Relaxed structures: GaSb

A uniaxial stress strained GaSb along [001]. Positive strain is tensile. The atoms and the rest of the lattice relaxed, so that the only stress is the imposed one.

GaSb (F-43m), -1% uniaxial strain along [001], relaxed in PBEsol (Quantum ESPRESSO):
{"group": "I-4m2", "cell": {"a": 4.333, "c": 6.048}, "sites": [["Ga", "2a", 0, 0, 0], ["Sb", "2c", 0, 0.5, 0.25]]}

GaSb (F-43m), -1% uniaxial strain along [001], relaxed in PBE (VASP):
{"group": "I-4m2", "cell": {"a": 4.41, "c": 6.155}, "sites": [["Ga", "2a", 0, 0, 0], ["Sb", "2c", 0, 0.5, 0.25]]}

GaSb (F-43m), -1% uniaxial strain along [001], relaxed in LAK (VASP):
{"group": "I-4m2", "cell": {"a": 4.438, "c": 6.194}, "sites": [["Ga", "2a", 0, 0, 0], ["Sb", "2c", 0, 0.5, 0.25]]}

GaSb (F-43m), -2% uniaxial strain along [001], relaxed in PBEsol (Quantum ESPRESSO):
{"group": "I-4m2", "cell": {"a": 4.345, "c": 5.987}, "sites": [["Ga", "2a", 0, 0, 0], ["Sb", "2c", 0, 0.5, 0.25]]}

GaSb (F-43m), -2% uniaxial strain along [001], relaxed in PBE (VASP):
{"group": "I-4m2", "cell": {"a": 4.424, "c": 6.093}, "sites": [["Ga", "2a", 0, 0, 0], ["Sb", "2d", 0, 0.5, 0.75]]}

GaSb (F-43m), -2% uniaxial strain along [001], relaxed in LAK (VASP):
{"group": "I-4m2", "cell": {"a": 4.452, "c": 6.132}, "sites": [["Ga", "2a", 0, 0, 0], ["Sb", "2c", 0, 0.5, 0.25]]}

GaSb (F-43m), -3% uniaxial strain along [001], relaxed in PBEsol (Quantum ESPRESSO):
{"group": "I-4m2", "cell": {"a": 4.365, "c": 5.926}, "sites": [["Ga", "2a", 0, 0, 0], ["Sb", "2c", 0, 0.5, 0.25]]}

GaSb (F-43m), -3% uniaxial strain along [001], relaxed in PBE (VASP):
{"group": "I-4m2", "cell": {"a": 4.438, "c": 6.03}, "sites": [["Ga", "2a", 0, 0, 0], ["Sb", "2c", 0, 0.5, 0.25]]}

GaSb (F-43m), -3% uniaxial strain along [001], relaxed in LAK (VASP):
{"group": "I-4m2", "cell": {"a": 4.468, "c": 6.069}, "sites": [["Ga", "2a", 0, 0, 0], ["Sb", "2d", 0, 0.5, 0.75]]}

GaSb (F-43m), -3% uniaxial strain along [001], other dimensions held, relaxed in PBEsol (Quantum ESPRESSO):
{"group": "I-4m2", "cell": {"a": 4.32, "c": 5.926}, "sites": [["Ga", "2a", 0, 0, 0], ["Sb", "2c", 0, 0.5, 0.25]]}

GaSb (F-43m), -3% uniaxial strain along [001], other dimensions held, relaxed in PBE (VASP):
{"group": "I-4m2", "cell": {"a": 4.396, "c": 6.03}, "sites": [["Ga", "2a", 0, 0, 0], ["Sb", "2d", 0, 0.5, 0.75]]}

GaSb (F-43m), -3% uniaxial strain along [001], other dimensions held, relaxed in LAK (VASP):
{"group": "I-4m2", "cell": {"a": 4.424, "c": 6.069}, "sites": [["Ga", "2a", 0, 0, 0], ["Sb", "2c", 0, 0.5, 0.25]]}
